Triclinic C10H9BrN2O from first principles

This crystal was modelled from C10H9ClN2O (P-1) by replacing Cl by Br. The last HSE06+D3 run on this cell left a force of 0.07 eV/Å, so it isn't at rest in the electronic state that this run found.

The geometry is from HSE06+D3 (VASP, 520 eV cutoff) under symmetry constraints. Values from r2SCAN+D3(BJ) (our DFT code) follow a separate relaxation.

Computing times, on virtual CPUs of a shared AMD EPYC server
Method | k-points | One run
HSE06+D3 (VASP) | 3×2×2 | not given
r2SCAN+D3(BJ) (our DFT code) | 4×3×2 | 89 s on 1 CPU
MS-B86bl (VASP) | 4×3×2 | not given
r2SCAN+D4 (VASP) | 4×3×2 | not given
CAM-B3LYP (our DFT code) | 2×2×1 | 74 s on 1 CPU
One run is the wall time to compute the 46-atom cell from scratch, at fixed geometry with those k-points, plus any analysis of its bands, orbitals and charges, which differs between methods. Semilocal runs correct the energies, forces and stresses of HSE06+D3 (VASP) for a coarse k-mesh, and a single run's time leaves them out.

The formation energy's elemental references include the Br2 molecule and diamond-cubic C. HSE06+D3 (VASP): In tests on layered crystals, this functional mostly had a layer's own lattice within 1%, but put the layers 2 to 3% too far apart. The HSE06+D3 k-mesh is coarse, which can put its gap about 0.05 eV off.

Property | Method and value
Band gap (eV) | HSE06+D3 gives 4.07, r2SCAN+D3(BJ) gives 3.17
Formation energy (eV/atom) | r2SCAN+D3(BJ) gives −0.134
Volume per atom (Å³) | HSE06+D3 gives 10.36, r2SCAN+D3(BJ) gives 10.06
Harmonic-mean electron mass (m_e) | r2SCAN+D3(BJ) gives 2.895

In HSE06+D3 the gap is nearly direct; the valence edge is mainly C p and N p; the conduction edge is mainly C p. CAM-B3LYP typically makes a semiconductor's gap 2.5 eV too wide. The hybrid CAM-B3LYP in our DFT code disagrees on the band gap, giving 6.91 eV. The machine-learned potential MACE-MPA-0+D3(BJ) has no result, as it relaxes the crystal to another structure.

At 0 K, rVV10 in our DFT code finds no imaginary vibration at the zone centre.

Triclinic, P-1 (No. 2), with a = 5.786 Å, b = 7.646 Å, c = 11.516 Å, α = 104.5°, β = 94.6°, γ = 102.7°
H 2i (0.121, 0.589, 0.4581), 2i (0.859, 0.243, 0.3296), 2i (0.123, 0.972, 0.3218), 2i (0.143, 0.146, 0.5352), 2i (0.623, 0.395, 0.0705), 2i (0.974, 0.375, 0.0306), 2i (0.162, 0.229, 0.9755), 2i (0.989, 0.186, 0.0902), 2i (0.105, 0.563, 0.2709)
C 2i (0.512, 0.290, 0.5532), 2i (0.288, 0.682, 0.5060), 2i (0.701, 0.222, 0.3740), 2i (0.489, 0.099, 0.3126), 2i (0.287, 0.072, 0.3695), 2i (0.299, 0.167, 0.4898), 2i (0.654, 0.581, 0.2565), 2i (0.536, 0.453, 0.1448), 2i (0.296, 0.416, 0.1497), 2i (0.095, 0.295, 0.0566)
N 2i (0.473, 0.616, 0.3242), 2i (0.256, 0.510, 0.2594)
O 2i (0.128, 0.348, 0.7059)
Br 2i (0.524, 0.035, 0.8506)